Ru4Cu3NiP4 (P-43m)

This crystal was modelled from RuPdP (F-43m) by replacing 25% of the Pd by Ni in an ordered pattern, then replacing Pd by Cu.

Method
We optimised the atoms and lattice with plane-wave r2SCAN in our DFT code, keeping the symmetry. For comparison we relaxed it with the hybrid HSE06 (our DFT code), PBEsol (our DFT code) and the machine-learned potential SevenNet-0.

Computing times, on virtual CPUs of a shared AMD EPYC server
Method | k-points | One run
r2SCAN (our DFT code) | 5×5×5 | 29 s on 1 CPU
PBEsol (our DFT code) | 5×5×5 | 20 s on 1 CPU
r2SCAN+rVV10 (VASP) | 5×5×5 | not given
HSE06 (our DFT code) | 5×5×5 | 64 s on 4 CPUs
HSEsol (our DFT code) | 5×5×5 | 55 s on 4 CPUs
SevenNet-0 | n/a | under 1 s on 1 CPU
PBEsol+DMFT (w2dynamics) | 8×8×8 | not given
One run is the wall time to compute the 12-atom cell from scratch, at fixed geometry with those k-points, plus any analysis of its bands, orbitals and charges, which differs between methods. DMFT's k-points and times are for primitive cells, which can have fewer atoms, and one run covers its bands and all the iterations of its loop.

The properties listed below are for a state with no moment on Ni. The formation energy's elemental references include orthorhombic P. HSE06 tends to make a metal's bands too wide and its moments too large, so a GGA is often nearer to measurement. The density of states is a broadened average over interpolated bands, and can be 20% or more from the value at the Fermi level itself.

Properties
Property | r2SCAN | HSE06 | PBEsol | SevenNet-0
Formation energy (eV/atom) | −0.385 | −0.403 | −0.369 | −0.343
Volume per atom (Å³) | 13.21 | 13.09 | 13.05 | 13.65
Bulk modulus (GPa) | n/a | 218 | 220 | 191
Density of states within 0.4 eV of E_F (states/eV per atom) | 0.39 | 0.30 | 0.40 | n/a
Highest phonon at Γ (cm⁻¹) | 422 | n/a | 425 | 352

It has no band gap in r2SCAN. It has none in HSE06 or HSEsol either. Dynamical mean-field theory (PBEsol+DMFT in w2dynamics; U = 8.5 eV and J = 0.93 eV on Ni d; U = 4.7 eV and J = 0.62 eV on Ru d; a static U of 2 eV on P p) describes the paramagnet at 600 K. Such results depend on U and J, and some true Mott insulators stay metals. The paramagnet is a Fermi liquid. It has a mass enhancement of 1.1 and no large unscreened d moment.

Stability
At 0 K, r2SCAN finds no imaginary vibration at the zone centre.

Structure
The crystal is cubic (P-43m). Its primitive cell in extended XYZ format, in Å:
12
Lattice="5.4126 0 0 0 -5.4126 0 0 0 -5.4126" pbc="T T T"
P 4.035 -1.378 -1.378
P 4.035 -4.035 -4.035
P 1.378 -1.378 -4.035
P 1.378 -4.035 -1.378
Ru 0 0 0
Ru 0 -2.706 -2.706
Ru 2.706 0 -2.706
Ru 2.706 -2.706 0
Ni 2.706 -2.706 -2.706
Cu 2.706 0 0
Cu 0 -2.706 0
Cu 0 0 -2.706